Relaxed structures: La2CoCuSb4

Biaxial strain was applied to La2CoCuSb4 in the (001) plane. Positive strain is tensile. The atoms and the rest of the lattice relaxed, so that the only stress is the imposed one.

La2CoCuSb4 (P-4m2), spin-polarized, relaxed in PBEsol (VASP):
{"group": "P-4m2", "cell": {"a": 4.385, "c": 9.894}, "sites": [["Co", "1c", 0.5, 0.5, 0.5], ["Cu", "1d", 0, 0, 0.5], ["La", "2g", 0, 0.5, 0.7412], ["Sb", "1a", 0, 0, 0], ["Sb", "1b", 0.5, 0.5, 0], ["Sb", "2g", 0, 0.5, 0.3646]]}

La2CoCuSb4 (P-4m2), -1.5% biaxial strain in the (001) plane, spin-polarized, relaxed in PBEsol (VASP):
{"group": "P-4m2", "cell": {"a": 4.319, "c": 10.087}, "sites": [["Co", "1c", 0.5, 0.5, 0.5], ["Cu", "1d", 0, 0, 0.5], ["La", "2g", 0, 0.5, 0.7445], ["Sb", "1a", 0, 0, 0], ["Sb", "1b", 0.5, 0.5, 0], ["Sb", "2g", 0, 0.5, 0.3629]]}

La2CoCuSb4 (P-4m2), -0.75% biaxial strain in the (001) plane, spin-polarized, relaxed in PBEsol (VASP):
{"group": "P-4m2", "cell": {"a": 4.352, "c": 9.978}, "sites": [["Co", "1c", 0.5, 0.5, 0.5], ["Cu", "1d", 0, 0, 0.5], ["La", "2g", 0, 0.5, 0.7424], ["Sb", "1a", 0, 0, 0], ["Sb", "1b", 0.5, 0.5, 0], ["Sb", "2g", 0, 0.5, 0.3639]]}

La2CoCuSb4 (P-4m2), +0.75% biaxial strain in the (001) plane, spin-polarized, relaxed in PBEsol (VASP):
{"group": "P-4m2", "cell": {"a": 4.418, "c": 9.821}, "sites": [["Co", "1c", 0.5, 0.5, 0.5], ["Cu", "1d", 0, 0, 0.5], ["La", "2g", 0, 0.5, 0.7403], ["Sb", "1a", 0, 0, 0], ["Sb", "1b", 0.5, 0.5, 0], ["Sb", "2g", 0, 0.5, 0.3651]]}

La2CoCuSb4 (P-4m2), +1.5% biaxial strain in the (001) plane, spin-polarized, relaxed in PBEsol (VASP):
{"group": "P-4m2", "cell": {"a": 4.451, "c": 9.754}, "sites": [["Co", "1c", 0.5, 0.5, 0.5], ["Cu", "1d", 0, 0, 0.5], ["La", "2g", 0, 0.5, 0.7397], ["Sb", "1a", 0, 0, 0], ["Sb", "1b", 0.5, 0.5, 0], ["Sb", "2g", 0, 0.5, 0.3658]]}

La2CoCuSb4 (P-4m2), +1.5% biaxial strain in the (001) plane, other dimensions held, spin-polarized, relaxed in PBEsol (VASP):
{"group": "P-4m2", "cell": {"a": 4.451, "c": 9.894}, "sites": [["Co", "1c", 0.5, 0.5, 0.5], ["Cu", "1d", 0, 0, 0.5], ["La", "2g", 0, 0.5, 0.74], ["Sb", "1a", 0, 0, 0], ["Sb", "1b", 0.5, 0.5, 0], ["Sb", "2g", 0, 0.5, 0.3672]]}
